Relaxed structures: Sc4Sb3Se

One point defect at a time was put into Sc4Sb3Se: Se vacancy; Sc-on-Sb antisite (site 1 of 3). The perfect cell has 32 atoms. Its lattice was held, and the atoms relaxed.

A neutral Se vacancy in Sc4Sb3Se (Pmm2), 32-atom cell, relaxed in r2SCAN:
{"group": "Fmm2", "cell": {"a": 13.642, "b": 16.356, "c": 14.199}, "sites": [["Sb", "8b", 0.25, 0.25, 0.2872], ["Sb", "8c", 0, 0.1247, 0.7068], ["Sb", "8c", 0, 0.1251, 0.2045], ["Sb", "8d", 0.2462, 0, 0.7919], ["Sb", "16e", 0.2487, 0.1238, 0.0377], ["Sc", "8d", 0.1229, 0, 0.6193], ["Sc", "8d", 0.128, 0, 0.1277], ["Sc", "16e", 0.1222, 0.1242, 0.3747], ["Sc", "16e", 0.1239, 0.2498, 0.6174], ["Sc", "16e", 0.1251, 0.1303, 0.8725], ["Se", "4a", 0, 0, 0.4556], ["Se", "8c", 0, 0.2491, 0.4547]]}

A neutral Se vacancy in Sc4Sb3Se (Pmm2), 32-atom cell, relaxed in PBEsol:
{"group": "Fmm2", "cell": {"a": 13.524, "b": 16.095, "c": 14.01}, "sites": [["Sb", "8b", 0.25, 0.25, 0.2862], ["Sb", "8c", 0, 0.1248, 0.7071], ["Sb", "8c", 0, 0.1255, 0.2053], ["Sb", "8d", 0.2459, 0, 0.7917], ["Sb", "16e", 0.2487, 0.1236, 0.038], ["Sc", "8d", 0.1224, 0, 0.6186], ["Sc", "8d", 0.1273, 0, 0.1279], ["Sc", "16e", 0.1219, 0.1241, 0.3756], ["Sc", "16e", 0.1234, 0.2499, 0.6161], ["Sc", "16e", 0.1244, 0.1307, 0.873], ["Se", "4a", 0, 0, 0.4555], ["Se", "8c", 0, 0.2488, 0.4544]]}

A neutral Sc-on-Sb antisite (site 1 of 3) in Sc4Sb3Se (Pmm2), 32-atom cell, relaxed in r2SCAN:
{"group": "Fmm2", "cell": {"a": 13.642, "b": 16.356, "c": 14.199}, "sites": [["Sb", "4a", 0, 0, 0.6607], ["Sb", "8b", 0.25, 0.25, 0.3298], ["Sb", "8c", 0, 0.1202, 0.9149], ["Sb", "8c", 0, 0.1318, 0.4089], ["Sb", "8c", 0, 0.2456, 0.658], ["Sb", "8d", 0.24, 0, 0.3233], ["Sc", "4a", 0, 0, 0.2848], ["Sc", "8d", 0.1248, 0, 0.4967], ["Sc", "8d", 0.1313, 0, 0.0016], ["Sc", "16e", 0.1258, 0.1236, 0.744], ["Sc", "16e", 0.1277, 0.2463, 0.9967], ["Sc", "16e", 0.1331, 0.1355, 0.2319], ["Se", "16e", 0.2473, 0.1247, 0.5754]]}

A neutral Sc-on-Sb antisite (site 1 of 3) in Sc4Sb3Se (Pmm2), 32-atom cell, relaxed in PBEsol:
{"group": "Fmm2", "cell": {"a": 13.524, "b": 16.095, "c": 14.01}, "sites": [["Sb", "4a", 0, 0, 0.6603], ["Sb", "8b", 0.25, 0.25, 0.3312], ["Sb", "8c", 0, 0.1199, 0.9138], ["Sb", "8c", 0, 0.133, 0.4076], ["Sb", "8c", 0, 0.2458, 0.659], ["Sb", "8d", 0.2409, 0, 0.3241], ["Sc", "4a", 0, 0, 0.2816], ["Sc", "8d", 0.1245, 0, 0.4961], ["Sc", "8d", 0.1316, 0, 0.0027], ["Sc", "16e", 0.1265, 0.1236, 0.7432], ["Sc", "16e", 0.1283, 0.2455, 0.9982], ["Sc", "16e", 0.1342, 0.1352, 0.2319], ["Se", "16e", 0.2459, 0.1245, 0.5751]]}
